Ti4Ga2S (C2/m)

Ti4Ga2S was modelled from Zr4Ga2S (C2/m) by replacing Zr by Ti.

Method
VASP relaxed the cell in r2SCAN, with PBE PAW potentials (S, Ti_sv, Ga_d), a 450 eV cutoff, Gaussian smearing of 0.1 eV. A copy was also relaxed with PBEsol (GPAW) and the machine-learned potential PET-OMat-S.

Computing times, on virtual CPUs of a shared Intel Xeon server
Method | k-points | One run
r2SCAN (VASP) | 11×11×6 | not given
PBEsol (GPAW) | 11×11×6 | 3.9 min on 8 CPUs
PET-OMat-S | n/a | under 1 s on 1 CPU
One run is the wall time to compute the 7-atom cell from scratch, at fixed geometry with those k-points, plus any analysis of its bands, orbitals and charges, which differs between methods.

The formation energy's elemental references include the S8 molecule. The density of states is a broadened average over interpolated bands, and can be 20% or more from the value at the Fermi level itself.

Structure
The crystal is monoclinic (C2/m). Its primitive cell in extended XYZ format, in Å:
7
Lattice="5.183 -1.7356 0.0514 5.183 1.7356 0.0514 -4.0864 0 6.1958" pbc="T T T"
S 0 0 0
Ga 2.526 0 2.091
Ga 3.754 0 4.207
Ti -0.428 0 2.345
Ti 6.707 0 3.953
Ti -0.399 0 5.819
Ti 6.679 0 0.48

Properties
Formation energy (eV/atom): r2SCAN gives −0.778, PBEsol gives −0.761, PET-OMat-S gives −0.685
Volume per atom (Å³): r2SCAN gives 16.03, PBEsol gives 15.69, PET-OMat-S gives 16.27
Bulk modulus (GPa): PET-OMat-S gives 116
Density of states at E_F (states/eV per atom): r2SCAN gives 0.72, PBEsol gives 0.78

It has no band gap in r2SCAN, and the states at the Fermi level are mainly Ti d.

Stability
At 0 K, PET-OMat-S finds no imaginary vibration in a supercell of 56 atoms.